Relaxed structures: Ti5Cu3Al2

One point defect at a time was put into Ti5Cu3Al2: Al vacancy (site 1 of 2); Al-on-Ti antisite (site 4 of 5); Cu vacancy (site 1 of 3). The perfect cell has 40 atoms. Its lattice was held, and the atoms relaxed.

A neutral Al vacancy (site 1 of 2) in Ti5Cu3Al2 (P3m1), 40-atom cell, relaxed in r2SCAN:
{"group": "P3m1", "cell": {"a": 5.684, "c": 21.782}, "sites": [["Al", "1a", 0, 0, 0.344], ["Al", "3d", 0.0006, 0.5003, 0.3437], ["Al", "3d", 0.0015, 0.5008, 0.9404], ["Cu", "1c", "2/3", "1/3", 0.253], ["Cu", "1c", "2/3", "1/3", 0.6555], ["Cu", "1c", "2/3", "1/3", 0.8527], ["Cu", "3d", 0.1587, 0.3175, 0.8514], ["Cu", "3d", 0.1652, 0.3304, 0.2525], ["Cu", "3d", 0.1744, 0.3488, 0.6543], ["Ti", "1a", 0, 0, 0.149], ["Ti", "1a", 0, 0, 0.5568], ["Ti", "1a", 0, 0, 0.7461], ["Ti", "1c", "2/3", "1/3", 0.0473], ["Ti", "1c", "2/3", "1/3", 0.4499], ["Ti", "3d", 0.0105, 0.5052, 0.7555], ["Ti", "3d", 0.1655, 0.331, 0.4508], ["Ti", "3d", 0.1714, 0.3429, 0.0472], ["Ti", "3d", 0.5004, 0.0008, 0.5539], ["Ti", "3d", 0.5013, 0.0026, 0.1516]]}

A neutral Al vacancy (site 1 of 2) in Ti5Cu3Al2 (P3m1), 40-atom cell, relaxed in PBEsol:
{"group": "P3m1", "cell": {"a": 5.629, "c": 21.717}, "sites": [["Al", "1a", 0, 0, 0.3442], ["Al", "3d", 0.0004, 0.5002, 0.3439], ["Al", "3d", 0.0005, 0.5002, 0.9412], ["Cu", "1c", "2/3", "1/3", 0.2528], ["Cu", "1c", "2/3", "1/3", 0.6544], ["Cu", "1c", "2/3", "1/3", 0.8521], ["Cu", "3d", 0.1622, 0.3245, 0.8508], ["Cu", "3d", 0.1654, 0.3309, 0.2524], ["Cu", "3d", 0.1708, 0.3415, 0.6539], ["Ti", "1a", 0, 0, 0.1498], ["Ti", "1a", 0, 0, 0.556], ["Ti", "1a", 0, 0, 0.749], ["Ti", "1c", "2/3", "1/3", 0.0481], ["Ti", "1c", "2/3", "1/3", 0.4502], ["Ti", "3d", 0.0032, 0.5016, 0.7535], ["Ti", "3d", 0.1659, 0.3319, 0.4508], ["Ti", "3d", 0.1708, 0.3415, 0.048], ["Ti", "3d", 0.5001, 0.0002, 0.554], ["Ti", "3d", 0.501, 0.002, 0.1521]]}

A neutral Al-on-Ti antisite (site 4 of 5) in Ti5Cu3Al2 (P3m1), 40-atom cell, relaxed in r2SCAN:
{"group": "P3m1", "cell": {"a": 5.684, "c": 21.782}, "sites": [["Al", "1a", 0, 0, 0.1584], ["Al", "1a", 0, 0, 0.343], ["Al", "1a", 0, 0, 0.9432], ["Al", "3d", 0.0023, 0.5011, 0.9421], ["Al", "3d", 0.5001, 0.0002, 0.3433], ["Cu", "1c", "2/3", "1/3", 0.2534], ["Cu", "1c", "2/3", "1/3", 0.6539], ["Cu", "1c", "2/3", "1/3", 0.8514], ["Cu", "3d", 0.1652, 0.3305, 0.8514], ["Cu", "3d", 0.1673, 0.3345, 0.6533], ["Cu", "3d", 0.1684, 0.3368, 0.2523], ["Ti", "1a", 0, 0, 0.5536], ["Ti", "1a", 0, 0, 0.7505], ["Ti", "1c", "2/3", "1/3", 0.046], ["Ti", "1c", "2/3", "1/3", 0.4497], ["Ti", "3d", 0.003, 0.5015, 0.7518], ["Ti", "3d", 0.1626, 0.3252, 0.0501], ["Ti", "3d", 0.1672, 0.3344, 0.4498], ["Ti", "3d", 0.5006, 0.0011, 0.5539], ["Ti", "3d", 0.5027, 0.0054, 0.151]]}

A neutral Al-on-Ti antisite (site 4 of 5) in Ti5Cu3Al2 (P3m1), 40-atom cell, relaxed in PBEsol:
{"group": "P3m1", "cell": {"a": 5.629, "c": 21.717}, "sites": [["Al", "1a", 0, 0, 0.1588], ["Al", "1a", 0, 0, 0.3431], ["Al", "1a", 0, 0, 0.9433], ["Al", "3d", 0.0021, 0.5011, 0.9426], ["Al", "3d", 0.5002, 0.0004, 0.3436], ["Cu", "1c", "2/3", "1/3", 0.2529], ["Cu", "1c", "2/3", "1/3", 0.6532], ["Cu", "1c", "2/3", "1/3", 0.8511], ["Cu", "3d", 0.1658, 0.3316, 0.8512], ["Cu", "3d", 0.1667, 0.3334, 0.653], ["Cu", "3d", 0.169, 0.3379, 0.2522], ["Ti", "1a", 0, 0, 0.5536], ["Ti", "1a", 0, 0, 0.7508], ["Ti", "1c", "2/3", "1/3", 0.0464], ["Ti", "1c", "2/3", "1/3", 0.4498], ["Ti", "3d", 0.0003, 0.5002, 0.7512], ["Ti", "3d", 0.1627, 0.3255, 0.0504], ["Ti", "3d", 0.1671, 0.3343, 0.45], ["Ti", "3d", 0.5004, 0.0008, 0.5539], ["Ti", "3d", 0.5024, 0.0047, 0.1509]]}

A neutral Cu vacancy (site 1 of 3) in Ti5Cu3Al2 (P3m1), 40-atom cell, relaxed in r2SCAN:
{"group": "P3m1", "cell": {"a": 5.684, "c": 21.782}, "sites": [["Al", "1b", "1/3", "2/3", 0.344], ["Al", "1b", "1/3", "2/3", 0.942], ["Al", "3d", 0.3272, 0.1636, 0.9377], ["Al", "3d", 0.3339, 0.1669, 0.3442], ["Cu", "1a", 0, 0, 0.2529], ["Cu", "1a", 0, 0, 0.6568], ["Cu", "3d", 0.0176, 0.5088, 0.8509], ["Cu", "3d", 0.5006, 0.0012, 0.2528], ["Cu", "3d", 0.509, 0.0181, 0.6551], ["Ti", "1a", 0, 0, 0.0428], ["Ti", "1a", 0, 0, 0.4505], ["Ti", "1b", "1/3", "2/3", 0.1516], ["Ti", "1b", "1/3", "2/3", 0.558], ["Ti", "1b", "1/3", "2/3", 0.7465], ["Ti", "3d", 0.0034, 0.5017, 0.4514], ["Ti", "3d", 0.3302, 0.1651, 0.1507], ["Ti", "3d", 0.3328, 0.1664, 0.5545], ["Ti", "3d", 0.3514, 0.1757, 0.7566], ["Ti", "3d", 0.5012, 0.0025, 0.0474]]}

A neutral Cu vacancy (site 1 of 3) in Ti5Cu3Al2 (P3m1), 40-atom cell, relaxed in PBEsol:
{"group": "P3m1", "cell": {"a": 5.629, "c": 21.717}, "sites": [["Al", "1b", "1/3", "2/3", 0.3441], ["Al", "1b", "1/3", "2/3", 0.9425], ["Al", "3d", 0.3275, 0.1638, 0.9382], ["Al", "3d", 0.334, 0.167, 0.3443], ["Cu", "1a", 0, 0, 0.2527], ["Cu", "1a", 0, 0, 0.6562], ["Cu", "3d", 0.0152, 0.5076, 0.8508], ["Cu", "3d", 0.5006, 0.0012, 0.2525], ["Cu", "3d", 0.508, 0.016, 0.6547], ["Ti", "1a", 0, 0, 0.0428], ["Ti", "1a", 0, 0, 0.4504], ["Ti", "1b", "1/3", "2/3", 0.1519], ["Ti", "1b", "1/3", "2/3", 0.5579], ["Ti", "1b", "1/3", "2/3", 0.7473], ["Ti", "3d", 0.0037, 0.5018, 0.4513], ["Ti", "3d", 0.3297, 0.1649, 0.151], ["Ti", "3d", 0.3322, 0.1661, 0.5544], ["Ti", "3d", 0.3489, 0.1745, 0.7557], ["Ti", "3d", 0.5015, 0.0029, 0.048]]}
